Crystal record: HfPtCu2 (P4/mmm)

This crystal was built from HfPtPd2 (P4/mmm) by replacing Pd by Cu.

We optimised the atoms and lattice with plane-wave r2SCAN in our DFT code, keeping the symmetry. For comparison we relaxed it with the hybrid HSE06 (our DFT code), PBEsol (our DFT code) and the machine-learned potential SevenNet-0.

Computing times, on virtual CPUs of a shared AMD EPYC server
Method | k-points | One run
r2SCAN (our DFT code) | 10×10×10 | 46 s on 1 CPU
PBEsol (our DFT code) | 10×10×10 | 20 s on 1 CPU
MS2 (GPAW) | 10×10×10 | not given
HSE06 (our DFT code) | 8×8×8 | 42 s on 4 CPUs
HSE12s (our DFT code) | 8×8×8 | 43 s on 4 CPUs
SevenNet-0 | n/a | under 1 s on 1 CPU
One run is the wall time to compute the 4-atom cell from scratch, at fixed geometry with those k-points, plus any analysis of its bands, orbitals and charges, which differs between methods.

The Fermi velocity is from interpolated bands, which at times puts it 10 to 20% too low. HSE06 tends to make a metal's bands too wide and its moments too large, so a GGA is often nearer to measurement. The density of states is a broadened average over interpolated bands, and can be 20% or more from the value at the Fermi level itself.

Property | r2SCAN | HSE06 | PBEsol | SevenNet-0
Formation energy (eV/atom) | −0.350 | −0.351 | −0.321 | −0.458
Volume per atom (Å³) | 15.04 | 15.38 | 14.77 | 15.60
Bulk modulus (GPa) | n/a | 151 | 174 | 152
Density of states at E_F (states/eV per atom) | 0.85 | 0.74 | 0.91 | n/a
Shear modulus (GPa) | n/a | 28 | 33 | 43
Debye temperature from elasticity (K) | n/a | 197 | 210 | 242
Highest phonon at Γ (cm⁻¹) | 186 | 176 | 190 | 168
Mean Fermi velocity (10⁵ m/s) | 3.4 | 4.0 | 3.2 | n/a

It has no band gap in r2SCAN. It has none in HSE06 or HSE12s either.

At 0 K, r2SCAN finds no imaginary vibration at the zone centre.

The crystal is tetragonal, P4/mmm (No. 123), with a = 3.838 Å, c = 4.083 Å. Its sites are Cu 2e (0, 1/2, 1/2); Hf 1a (0, 0, 0); Pt 1c (1/2, 1/2, 0).